Relaxed structures: Ni2GaAl2

Films of Ni2GaAl2 with (11-20) faces were cut to different thicknesses. Each has the bulk's composition, and bare surfaces. The in-plane lattice was held at the bulk's, and all atoms relaxed.

The (11-20) surface of Ni2GaAl2 (P3m1), 4.0 Å film, relaxed in PBEsol (VASP):
10
Lattice="4.855 0 0 0 6.9205 0 0 0 15.0027" pbc="T T F"
Al 0.034 3.469 6.41
Ga 1.722 1.111 6.51
Ni 4.161 1.114 6.576
Ni 0.674 5.81 6.584
Al 3.118 5.798 6.581
Al 3.118 2.337 8.421
Ni 0.674 2.35 8.419
Ni 4.161 4.574 8.426
Ga 1.722 4.571 8.492
Al 0.034 0.008 8.593

The (11-20) surface of Ni2GaAl2 (P3m1), 6.0 Å film, relaxed in PBEsol (VASP):
15
Lattice="4.855 0 0 0 6.9205 0 0 0 17.0053" pbc="T T F"
Ga 1.728 1.115 6.485
Al 0.035 3.465 6.45
Al 3.117 5.797 6.517
Ni 4.163 1.146 6.579
Ni 0.672 5.78 6.573
Al 0.015 0.004 8.503
Ni 0.694 2.347 8.503
Al 3.124 2.302 8.503
Ga 1.727 4.606 8.503
Ni 4.14 4.577 8.503
Ni 4.163 1.146 10.426
Ni 0.672 5.78 10.433
Ga 1.728 1.115 10.521
Al 3.117 5.797 10.488
Al 0.035 3.465 10.555

The (11-20) surface of Ni2GaAl2 (P3m1), 8.0 Å film, relaxed in PBEsol (VASP):
20
Lattice="4.855 0 0 0 6.9205 0 0 0 19.008" pbc="T T F"
Al 0.055 3.461 6.443
Ga 1.726 1.112 6.461
Al 3.115 5.796 6.502
Ni 4.171 1.141 6.569
Ni 0.667 5.784 6.572
Al 0.005 0.003 8.522
Ni 0.693 2.324 8.52
Al 3.122 2.301 8.458
Ga 1.727 4.621 8.49
Ni 4.139 4.598 8.513
Ni 4.139 1.138 10.495
Ga 1.727 1.161 10.518
Al 0.005 3.463 10.486
Ni 0.693 5.784 10.488
Al 3.122 5.761 10.55
Ni 0.667 2.324 12.436
Ni 4.171 4.602 12.439
Al 3.115 2.336 12.506
Ga 1.726 4.573 12.547
Al 0.055 0.001 12.565
